Computed properties of HgCd2SSe2 (Imm2)

This crystal was built from BeCd2SSe2 (Imm2; itself made from CdSe by substitution) by replacing Be by Hg.

The geometry is from PBE (VASP, 450 eV cutoff) under symmetry constraints. Single-point runs followed with the hybrid PBE0@PBE (GPAW). Values from the machine-learned potential PET-OMat-S follow a separate relaxation.

Computing times, on virtual CPUs of a shared server
Method | k-points | One run
PBE (VASP) | 7×7×7 | not given
PBE0@PBE (GPAW) | 4×4×4 | 6.4 min on 4 CPUs
PET-OMat-S | n/a | under 1 s on 1 CPU
One run is the wall time to compute the 6-atom cell from scratch, at fixed geometry with those k-points, plus any analysis of its bands, orbitals and charges, which differs between methods.

Spin-orbit coupling is left out of the properties listed below, though the crystal holds Hg. The formation energy's elemental references include the S8 molecule.

Band gap (eV): PBE gives 0.11, PBE0@PBE gives 1.51
Formation energy (eV/atom): PBE gives −0.466, PET-OMat-S gives −0.467
Volume per atom (Å³): PBE gives 28.85, PET-OMat-S gives 28.89
Bulk modulus (GPa): PET-OMat-S gives 46

The PBE gap is so narrow that the bands may be crossed or inverted.

At 0 K, PET-OMat-S finds no imaginary vibration in a supercell of 24 atoms.

The crystal is orthorhombic (Imm2). Its primitive cell in POSCAR format:
HgCd2SSe2
1.0
-4.3422 0 0
0 0 -6.1239
2.1711 -6.5094 -3.062
Hg S Se Cd
1 1 2 2
Direct
0.5 0.4878 0
0 0.248 0
0.667 0.5836 0.3339
0.333 0.9176 0.6661
0.1614 0.8451 0.3228
0.8386 0.1679 0.6772

Cd has 1 S at 2.57 and 3 Se at 2.68 to 2.69 Å; Hg has 2 S at 2.62 and 2 Se at 2.70 Å.